Relaxed structures: Co3NiSiGe

Films of Co3NiSiGe with (100) faces were cut to different thicknesses. Each has the bulk's composition, and bare surfaces. Indices refer to the conventional cell of the ordered crystal (Pmn21). The in-plane lattice was held at the bulk's, and all atoms relaxed.

The (100) surface of Co3NiSiGe (Pmn21), 3.7 Å film, spin-polarized, relaxed in PBEsol:
12
Lattice="4.9416 0 0 0 7.0917 0 0 0 14.8477" pbc="T T F"
Ni 0 4.039 6.303
Co 2.471 6.55 6.298
Ge 0 6.75 6.296
Si 2.471 3.892 6.473
Co 1.25 1.795 6.806
Co 3.691 1.795 6.806
Co 1.25 5.341 8.042
Co 3.691 5.341 8.042
Si 2.471 0.346 8.375
Ni 0 0.493 8.545
Co 2.471 3.004 8.55
Ge 0 3.204 8.551

The (100) surface of Co3NiSiGe (Pmn21), 3.7 Å film, spin-polarized, relaxed in r2SCAN:
12
Lattice="4.9583 0 0 0 7.084 0 0 0 14.8477" pbc="T T F"
Ni 0 4.196 6.285
Co 2.479 6.351 6.275
Ge 0 6.707 6.373
Si 2.479 3.94 6.528
Co 1.258 1.8 6.66
Co 3.7 1.8 6.66
Co 1.258 5.342 8.188
Co 3.7 5.342 8.188
Si 2.479 0.398 8.32
Ge 0 3.165 8.475
Ni 0 0.654 8.563
Co 2.479 2.809 8.573

The (100) surface of Co3NiSiGe (Pmn21), 5.5 Å film, spin-polarized, relaxed in PBEsol:
18
Lattice="4.9416 0 0 0 7.0917 0 0 0 16.6955" pbc="T T F"
Ge 0.266 6.534 6.302
Ni 0.377 4.128 6.522
Si 2.776 4.132 6.463
Co 2.773 6.522 6.546
Co 1.123 1.649 6.594
Co 3.519 1.884 6.56
Ni 4.544 0.393 8.348
Si 2.251 0.696 8.348
Ge 4.678 2.835 8.348
Co 2.074 3.108 8.348
Co 3.797 5.107 8.348
Co 1.351 5.532 8.348
Co 1.123 1.649 10.101
Co 3.519 1.884 10.136
Co 2.773 6.522 10.15
Ni 0.377 4.128 10.174
Si 2.776 4.132 10.232
Ge 0.266 6.534 10.394

The (100) surface of Co3NiSiGe (Pmn21), 5.5 Å film, spin-polarized, relaxed in r2SCAN (doubtful):
18
Lattice="4.9583 0 0 0 7.084 0 0 0 16.6955" pbc="T T F"
Ge 0.297 6.661 6.168
Si 2.729 3.979 6.408
Ni 0.297 4.279 6.435
Co 2.804 6.359 6.407
Co 3.599 1.728 6.507
Co 1.177 1.79 6.523
Ni 4.719 0.46 8.348
Si 2.347 0.577 8.348
Co 2.022 3.02 8.348
Ge 4.613 2.955 8.348
Co 3.7 5.164 8.348
Co 1.291 5.529 8.348
Co 3.599 1.728 10.188
Co 1.177 1.79 10.173
Si 2.729 3.979 10.287
Ni 0.297 4.279 10.26
Co 2.804 6.359 10.288
Ge 0.297 6.661 10.528

The (100) surface of Co3NiSiGe (Pmn21), 7.4 Å film, spin-polarized, relaxed in PBEsol:
24
Lattice="4.9416 0 0 0 7.0917 0 0 0 18.5432" pbc="T T F"
Ge 0.319 6.567 6.29
Co 3.553 1.878 6.527
Si 2.78 4.097 6.484
Ni 0.403 4.159 6.527
Co 1.154 1.693 6.555
Co 2.832 6.493 6.56
Ni 4.545 0.42 8.33
Si 2.253 0.751 8.324
Ge 4.708 2.798 8.331
Co 1.421 5.53 8.344
Co 2.113 3.091 8.393
Co 3.852 5.073 8.359
Co 2.828 6.637 10.15
Co 1.09 1.527 10.185
Co 3.521 1.984 10.2
Ni 0.397 3.966 10.213
Si 2.689 4.297 10.22
Ge 0.233 6.344 10.212
Ni 4.539 0.613 12.016
Co 2.11 2.947 11.983
Co 3.787 5.239 11.988
Co 1.389 5.424 12.016
Si 2.162 0.551 12.06
Ge 4.622 3.021 12.253

The (100) surface of Co3NiSiGe (Pmn21), 7.4 Å film, spin-polarized, relaxed in r2SCAN (doubtful):
24
Lattice="4.9583 0 0 0 7.084 0 0 0 18.5432" pbc="T T F"
Ge 0.339 6.679 6.178
Ni 0.124 4.252 6.336
Co 3.593 1.81 6.44
Si 2.616 3.99 6.399
Co 2.853 6.384 6.396
Co 1.181 1.843 6.535
Ni 4.648 0.443 8.321
Si 2.304 0.644 8.262
Ge 4.62 2.864 8.298
Co 3.749 5.116 8.319
Co 1.343 5.446 8.279
Co 2.045 3.032 8.403
Co 2.913 6.574 10.14
Co 1.209 1.574 10.224
Ni 0.31 3.985 10.223
Ge 0.338 6.406 10.245
Co 3.615 1.904 10.264
Si 2.654 4.186 10.281
Co 3.777 5.385 12.008
Si 2.342 0.448 12.145
Co 2.105 2.842 12.147
Co 1.366 5.352 12.104
Ni 4.835 0.71 12.207
Ge 4.62 3.137 12.365
